Relaxed structures: Ti3Al

In Ti3Al, one Al atom in 6 was replaced by Rh or Re. All runs used one cell of 24 atoms, in which the atoms and the lattice relaxed.

Rh substituting for Al in Ti3Al (P63/mmc), 1 in 6, relaxed in r2SCAN (our DFT code):
{"group": "R32", "cell": {"a": 9.9, "c": 13.945}, "sites": [["Al", "6c", 0, 0, 0.3345], ["Al", "9e", 0, 0.3325, 0.5], ["Rh", "3a", 0, 0, 0], ["Ti", "9d", 0, 0.4963, 0], ["Ti", "9e", 0, 0.8349, 0.5], ["Ti", "18f", 0.001, 0.4957, 0.6669], ["Ti", "18f", 0.0013, 0.8385, 0.8322]]}

Rh substituting for Al in Ti3Al (P63/mmc), 1 in 6, relaxed in PBEsol (our DFT code):
{"group": "R32", "cell": {"a": 9.801, "c": 13.864}, "sites": [["Al", "6c", 0, 0, 0.1652], ["Al", "9d", 0, 0.3326, 0], ["Rh", "3b", 0, 0, 0.5], ["Ti", "9d", 0, 0.8345, 0], ["Ti", "9e", 0, 0.4962, 0.5], ["Ti", "18f", 0.0016, 0.8379, 0.3318], ["Ti", "18f", 0.0017, 0.4968, 0.1671]]}

Rh substituting for Al in Ti3Al (P63/mmc), 1 in 6, relaxed in r2SCAN+SOC (our DFT code):
{"group": "R32", "cell": {"a": 9.9, "c": 13.948}, "sites": [["Al", "6c", 0, 0, 0.3345], ["Al", "9e", 0, 0.3325, 0.5], ["Rh", "3a", 0, 0, 0], ["Ti", "9d", 0, 0.4963, 0], ["Ti", "9e", 0, 0.8349, 0.5], ["Ti", "18f", 0.0011, 0.4957, 0.667], ["Ti", "18f", 0.0014, 0.8385, 0.8321]]}

Rh substituting for Al in Ti3Al (P63/mmc), 1 in 6, relaxed in TM (VASP):
{"group": "R32", "cell": {"a": 9.866, "c": 13.909}, "sites": [["Al", "6c", 0, 0, 0.1653], ["Al", "9d", 0, 0.3327, 0], ["Rh", "3b", 0, 0, 0.5], ["Ti", "9d", 0, 0.8347, 0], ["Ti", "9e", 0, 0.4961, 0.5], ["Ti", "18f", 0.0014, 0.838, 0.332], ["Ti", "18f", 0.0014, 0.4967, 0.167]]}

Rh substituting for Al in Ti3Al (P63/mmc), 1 in 6, relaxed in HSE06 (our DFT code):
{"group": "R32", "cell": {"a": 9.888, "c": 13.881}, "sites": [["Al", "6c", 0, 0, 0.166], ["Al", "9d", 0, 0.3327, 0], ["Rh", "3b", 0, 0, 0.5], ["Ti", "9d", 0, 0.8354, 0], ["Ti", "9e", 0, 0.4957, 0.5], ["Ti", "18f", 0.0016, 0.4961, 0.1674], ["Ti", "18f", 0.0022, 0.8392, 0.3315]]}

Re substituting for Al in Ti3Al (P63/mmc), 1 in 6, relaxed in r2SCAN (our DFT code):
{"group": "R32", "cell": {"a": 9.94, "c": 13.902}, "sites": [["Al", "6c", 0, 0, 0.1651], ["Al", "9d", 0, 0.3317, 0], ["Re", "3b", 0, 0, 0.5], ["Ti", "9d", 0, 0.8354, 0], ["Ti", "9e", 0, 0.4961, 0.5], ["Ti", "18f", 0.0011, 0.8389, 0.3341], ["Ti", "18f", 0.0037, 0.4984, 0.1666]]}

Re substituting for Al in Ti3Al (P63/mmc), 1 in 6, relaxed in PBEsol (our DFT code):
{"group": "R32", "cell": {"a": 9.837, "c": 13.836}, "sites": [["Al", "6c", 0, 0, 0.3353], ["Al", "9e", 0, 0.3318, 0.5], ["Re", "3a", 0, 0, 0], ["Ti", "9d", 0, 0.4963, 0], ["Ti", "9e", 0, 0.8348, 0.5], ["Ti", "18f", 0.0018, 0.8388, 0.8331], ["Ti", "18f", 0.0051, 0.5, 0.6667]]}

Re substituting for Al in Ti3Al (P63/mmc), 1 in 6, relaxed in LDA (VASP):
{"group": "R32", "cell": {"a": 9.722, "c": 13.731}, "sites": [["Al", "6c", 0, 0, 0.1644], ["Al", "9d", 0, 0.3318, 0], ["Re", "3b", 0, 0, 0.5], ["Ti", "9d", 0, 0.8346, 0], ["Ti", "9e", 0, 0.4961, 0.5], ["Ti", "18f", 0.0022, 0.8389, 0.3322], ["Ti", "18f", 0.0055, 0.5006, 0.1669]]}

Re substituting for Al in Ti3Al (P63/mmc), 1 in 6, relaxed in r2SCAN+SOC (our DFT code):
{"group": "R32", "cell": {"a": 9.941, "c": 13.91}, "sites": [["Al", "6c", 0, 0, 0.3349], ["Al", "9e", 0, 0.3317, 0.5], ["Re", "3a", 0, 0, 0], ["Ti", "9d", 0, 0.496, 0], ["Ti", "9e", 0, 0.8354, 0.5], ["Ti", "18f", 0.0012, 0.8389, 0.834], ["Ti", "18f", 0.0037, 0.4984, 0.6666]]}

Re substituting for Al in Ti3Al (P63/mmc), 1 in 6, relaxed in TM (VASP):
{"group": "R32", "cell": {"a": 9.903, "c": 13.874}, "sites": [["Al", "6c", 0, 0, 0.335], ["Al", "9e", 0, 0.3318, 0.5], ["Re", "3a", 0, 0, 0], ["Ti", "9d", 0, 0.4964, 0], ["Ti", "9e", 0, 0.8352, 0.5], ["Ti", "18f", 0.0016, 0.8388, 0.8338], ["Ti", "18f", 0.0038, 0.4989, 0.6667]]}

Re substituting for Al in Ti3Al (P63/mmc), 1 in 6, relaxed in HSE06 (our DFT code):
{"group": "R32", "cell": {"a": 9.927, "c": 13.84}, "sites": [["Al", "6c", 0, 0, 0.1655], ["Al", "9d", 0, 0.332, 0], ["Re", "3b", 0, 0, 0.5], ["Ti", "9d", 0, 0.8363, 0], ["Ti", "9e", 0, 0.4954, 0.5], ["Ti", "18f", 0.0034, 0.8401, 0.3344], ["Ti", "18f", 0.0041, 0.4984, 0.1676]]}
